Relaxed structures: GaAlB2As4

In GaAlB2As4, every As atom was replaced by P or Sb. Each began in the structure of GaAlB2As4, and the atoms and the lattice relaxed within its symmetry.

GaAlB2As4 (Amm2), relaxed in LDA (GPAW):
{"group": "Amm2", "cell": {"a": 3.622, "b": 7.236, "c": 10.718}, "sites": [["Al", "2b", 0.5, 0, 0.0009], ["As", "2a", 0, 0, 0.1451], ["As", "2a", 0, 0, 0.644], ["As", "4e", 0.5, 0.2481, 0.8554], ["B", "4d", 0, 0.2498, 0.75], ["Ga", "2b", 0.5, 0, 0.4992]]}

GaAlB2As4 (Amm2), relaxed in OFR2 (VASP):
{"group": "Amm2", "cell": {"a": 3.656, "b": 7.306, "c": 10.763}, "sites": [["Al", "2b", 0.5, 0, 0.0006], ["As", "2a", 0, 0, 0.1438], ["As", "2a", 0, 0, 0.6425], ["As", "4e", 0.5, 0.2492, 0.8568], ["B", "4d", 0, 0.2499, 0.25], ["Ga", "2b", 0.5, 0, 0.4995]]}

GaAlB2P4 (Amm2), relaxed in HSE06 (our DFT code):
{"group": "Amm2", "cell": {"a": 3.483, "b": 6.96, "c": 10.368}, "sites": [["Al", "2b", 0.5, 0, 0.0005], ["B", "4d", 0, 0.2497, 0.75], ["Ga", "2b", 0.5, 0, 0.4996], ["P", "2a", 0, 0, 0.1462], ["P", "2a", 0, 0, 0.6451], ["P", "4e", 0.5, 0.2489, 0.8543]]}

GaAlB2P4 (Amm2), relaxed in LDA (GPAW):
{"group": "Amm2", "cell": {"a": 3.456, "b": 6.903, "c": 10.324}, "sites": [["Al", "2b", 0.5, 0, 0.0008], ["B", "4d", 0, 0.2496, 0.75], ["Ga", "2b", 0.5, 0, 0.4994], ["P", "2a", 0, 0, 0.147], ["P", "2a", 0, 0, 0.6463], ["P", "4e", 0.5, 0.2479, 0.8533]]}

GaAlB2P4 (Amm2), relaxed in OFR2 (VASP):
{"group": "Amm2", "cell": {"a": 3.487, "b": 6.968, "c": 10.346}, "sites": [["Al", "2b", 0.5, 0, 0.0009], ["B", "4d", 0, 0.2496, 0.75], ["Ga", "2b", 0.5, 0, 0.4993], ["P", "2a", 0, 0, 0.1458], ["P", "2a", 0, 0, 0.6439], ["P", "4e", 0.5, 0.2489, 0.8551]]}

GaAlB2Sb4 (Amm2), relaxed in HSE06 (our DFT code):
{"group": "Amm2", "cell": {"a": 3.983, "b": 7.965, "c": 11.681}, "sites": [["Al", "2b", 0.5, 0, 0.0007], ["B", "4d", 0, 0.2497, 0.75], ["Ga", "2b", 0.5, 0, 0.4993], ["Sb", "2a", 0, 0, 0.1437], ["Sb", "2a", 0, 0, 0.6416], ["Sb", "4e", 0.5, 0.2494, 0.8574]]}

GaAlB2Sb4 (Amm2), relaxed in LDA (GPAW):
{"group": "Amm2", "cell": {"a": 3.933, "b": 7.865, "c": 11.545}, "sites": [["Al", "2b", 0.5, 0, 0.0008], ["B", "4d", 0, 0.2497, 0.7499], ["Ga", "2b", 0.5, 0, 0.4991], ["Sb", "2a", 0, 0, 0.1443], ["Sb", "2a", 0, 0, 0.6417], ["Sb", "4e", 0.5, 0.2494, 0.8571]]}

GaAlB2Sb4 (Amm2), relaxed in OFR2 (VASP):
{"group": "Amm2", "cell": {"a": 3.989, "b": 7.976, "c": 11.656}, "sites": [["Al", "2b", 0.5, 0, 0.001], ["B", "4d", 0, 0.2495, 0.7499], ["Ga", "2b", 0.5, 0, 0.4991], ["Sb", "2a", 0, 0, 0.1432], ["Sb", "2a", 0, 0, 0.6402], ["Sb", "4e", 0.5, 0.2497, 0.8583]]}

GaAlB2P4 (Amm2), held on the lattice of GaAlB2As4, relaxed in HSE06 (our DFT code):
{"group": "Amm2", "cell": {"a": 3.652, "b": 7.3, "c": 10.791}, "sites": [["Al", "2b", 0.5, 0, 0.0004], ["B", "4d", 0, 0.2499, 0.75], ["Ga", "2b", 0.5, 0, 0.4997], ["P", "2a", 0, 0, 0.1447], ["P", "2a", 0, 0, 0.6441], ["P", "4e", 0.5, 0.249, 0.8556]]}

GaAlB2P4 (Amm2), held on the lattice of GaAlB2As4, relaxed in LDA (GPAW):
{"group": "Amm2", "cell": {"a": 3.622, "b": 7.236, "c": 10.718}, "sites": [["Al", "2b", 0.5, 0, 0.0006], ["B", "4d", 0, 0.2498, 0.75], ["Ga", "2b", 0.5, 0, 0.4995], ["P", "2a", 0, 0, 0.1456], ["P", "2a", 0, 0, 0.6451], ["P", "4e", 0.5, 0.2483, 0.8547]]}

GaAlB2P4 (Amm2), held on the lattice of GaAlB2As4, relaxed in OFR2 (VASP):
{"group": "Amm2", "cell": {"a": 3.656, "b": 7.306, "c": 10.763}, "sites": [["Al", "2b", 0.5, 0, 0.0004], ["B", "4d", 0, 0.2497, 0.25], ["Ga", "2b", 0.5, 0, 0.4998], ["P", "2a", 0, 0, 0.144], ["P", "2a", 0, 0, 0.6431], ["P", "4e", 0.5, 0.2494, 0.8564]]}
